Relaxed structures: WP2

Films of WP2 with (100) faces were cut to different thicknesses. Each has the bulk's composition, and bare surfaces. The in-plane lattice was held at the bulk's, and all atoms relaxed.

WP2 (C2/m), relaxed in PBE (GPAW):
{"group": "C2/m", "cell": {"a": 8.534, "b": 3.19, "c": 7.51, "beta": 119.22}, "sites": [["P", "4i", 0.1003, 0.5, 0.3994], ["P", "4i", 0.1385, 0, 0.025], ["W", "4i", 0.1576, 0, 0.7063]]}

WP2 (C2/m), relaxed in rev-vdW-DF2 (CP2K):
{"group": "C2/m", "cell": {"a": 8.553, "b": 3.2, "c": 7.472, "beta": 119.28}, "sites": [["P", "4i", 0.0988, 0.5, 0.3971], ["P", "4i", 0.1385, 0, 0.026], ["W", "4i", 0.1574, 0, 0.7059]]}

The (100) surface of WP2 (C2/m), 3.7 Å film, relaxed in PBE (GPAW):
6
Lattice="7.5103 0 0 0 3.1906 0 0 0 15.2273" pbc="T T F"
P 4.696 1.595 6.646
P 0.448 0 6.77
W 2.895 0 7.12
W 6.697 1.595 8.108
P 1.634 1.595 8.457
P 4.896 0 8.581

The (100) surface of WP2 (C2/m), 3.7 Å film, relaxed in rev-vdW-DF2 (CP2K):
6
Lattice="7.4726 0 0 0 3.1996 0 0 0 15.2273" pbc="T T F"
P 4.654 1.6 6.611
P 0.423 0 6.725
W 2.872 0 7.141
W 6.672 1.6 8.087
P 1.649 1.6 8.502
P 4.89 0 8.616

The (100) surface of WP2 (C2/m), 7.4 Å film, relaxed in PBE (GPAW):
12
Lattice="7.5103 0 0 0 3.1906 0 0 0 18.9476" pbc="T T F"
P 4.681 1.595 6.573
P 0.399 0 6.775
W 2.894 0 7.024
W 6.665 1.595 8.253
P 1.678 1.595 8.404
P 4.634 0 8.742
P 7.041 0 10.206
P 2.487 1.595 10.544
W 5.01 1.595 10.694
W 1.271 0 11.923
P 3.766 0 12.172
P 6.994 1.595 12.375

The (100) surface of WP2 (C2/m), 7.4 Å film, relaxed in rev-vdW-DF2 (CP2K):
12
Lattice="7.4726 0 0 0 3.1996 0 0 0 18.9476" pbc="T T F"
P 4.637 1.6 6.533
P 0.351 0 6.734
W 2.862 0 7.024
W 6.618 1.6 8.25
P 1.663 1.6 8.41
P 4.599 0 8.758
P 7.017 0 10.19
P 2.481 1.6 10.538
W 4.998 1.6 10.698
W 1.282 0 11.924
P 3.793 0 12.213
P 6.979 1.6 12.415

The (100) surface of WP2 (C2/m), 11.2 Å film, relaxed in PBE (GPAW):
18
Lattice="7.5103 0 0 0 3.1906 0 0 0 22.6679" pbc="T T F"
P 4.655 1.595 6.571
P 0.382 0 6.745
W 2.866 0 7.023
W 6.673 1.595 8.254
P 1.66 1.595 8.405
P 4.633 0 8.699
P 7.021 0 10.17
P 2.454 1.595 10.513
W 4.964 1.595 10.656
W 1.283 0 12.012
P 3.793 0 12.154
P 6.736 1.595 12.498
P 1.614 1.595 13.969
P 4.587 0 14.263
W 7.084 0 14.414
W 3.381 1.595 15.645
P 5.866 1.595 15.923
P 1.592 0 16.097

The (100) surface of WP2 (C2/m), 11.2 Å film, relaxed in rev-vdW-DF2 (CP2K):
18
Lattice="7.4726 0 0 0 3.1996 0 0 0 22.6679" pbc="T T F"
P 4.602 1.6 6.526
P 0.325 0 6.7
W 2.823 0 7.021
W 6.616 1.6 8.25
P 1.636 1.6 8.406
P 4.588 0 8.707
P 6.989 0 10.155
P 2.431 1.6 10.511
W 4.94 1.6 10.655
W 1.276 0 12.013
P 3.784 0 12.156
P 6.699 1.6 12.513
P 1.628 1.6 13.961
P 4.579 0 14.262
W 7.072 0 14.418
W 3.393 1.6 15.647
P 5.891 1.6 15.968
P 1.613 0 16.142

The (100) surface of WP2 (C2/m), 14.9 Å film, relaxed in PBE (GPAW):
24
Lattice="7.5103 0 0 0 3.1906 0 0 0 26.3881" pbc="T T F"
P 4.668 1.595 6.574
P 0.389 0 6.75
W 2.876 0 7.018
W 6.68 1.595 8.259
P 1.668 1.595 8.394
P 4.64 0 8.698
P 7.021 0 10.173
P 2.46 1.595 10.499
W 4.959 1.595 10.658
W 1.299 0 12.019
P 3.78 0 12.153
P 6.739 1.595 12.457
P 1.591 1.595 13.931
P 4.55 0 14.235
W 7.03 0 14.369
W 3.37 1.595 15.73
P 5.87 1.595 15.889
P 1.308 0 16.215
P 3.69 0 17.69
P 6.662 1.595 17.994
W 1.65 1.595 18.129
W 5.454 0 19.37
P 0.43 0 19.638
P 3.662 1.595 19.814

The (100) surface of WP2 (C2/m), 14.9 Å film, relaxed in rev-vdW-DF2 (CP2K):
24
Lattice="7.4726 0 0 0 3.1996 0 0 0 26.3881" pbc="T T F"
P 4.604 1.6 6.526
P 0.322 0 6.7
W 2.823 0 7.014
W 6.613 1.6 8.252
P 1.631 1.6 8.392
P 4.586 0 8.703
P 6.98 0 10.155
P 2.426 1.6 10.494
W 4.924 1.6 10.655
W 1.284 0 12.019
P 3.762 0 12.153
P 6.69 1.6 12.467
P 1.597 1.6 13.921
P 4.525 0 14.235
W 7.003 0 14.369
W 3.363 1.6 15.733
P 5.862 1.6 15.895
P 1.307 0 16.233
P 3.702 0 17.685
P 6.657 1.6 17.996
W 1.675 1.6 18.136
W 5.465 0 19.374
P 0.493 0 19.689
P 3.683 1.6 19.862
